Relaxed structures: BiVC2

Sheets with different numbers of (0001) layers were taken from layered BiVC2, stacked as in the bulk. Indices refer to the conventional cell of the ordered crystal (P63mc). Each sheet stands free in vacuum, and its atoms and in-plane lattice relaxed.

A sheet of BiVC2 (P63mc), 1 layer, relaxed in PBE+D3(BJ) (GPAW):
4
Lattice="3.348 0 0 -1.674 2.8995 0 0 0 16.4774" pbc="T T F"
Bi 1.674 0.966 6.512
C 0 0 7.698
V 0 0 9.638
C 0 1.933 9.96

A sheet of BiVC2 (P63mc), 2 layers, relaxed in PBE+D3(BJ) (GPAW):
8
Lattice="3.3482 0 0 -1.6741 2.8996 0 0 0 23.299" pbc="T T F"
Bi 1.674 0.967 6.478
C 0 0 7.666
V 0 0 9.6
C 0 1.933 9.945
Bi 0 1.933 13.362
C 0 0 14.556
V 0 0 16.487
C 1.674 0.967 16.807

A sheet of BiVC2 (P63mc), 3 layers, relaxed in PBE+D3(BJ) (GPAW):
12
Lattice="3.3486 0 0 -1.6743 2.9 0 0 0 30.1206" pbc="T T F"
Bi 1.674 0.967 6.473
C 0 0 7.658
V 0 0 9.595
C 0 1.933 9.945
Bi 0 1.933 13.33
C 0 0 14.531
V 0 0 16.45
C 1.674 0.967 16.803
Bi 1.674 0.967 20.184
C 0 0 21.38
V 0 0 23.306
C 0 1.933 23.628
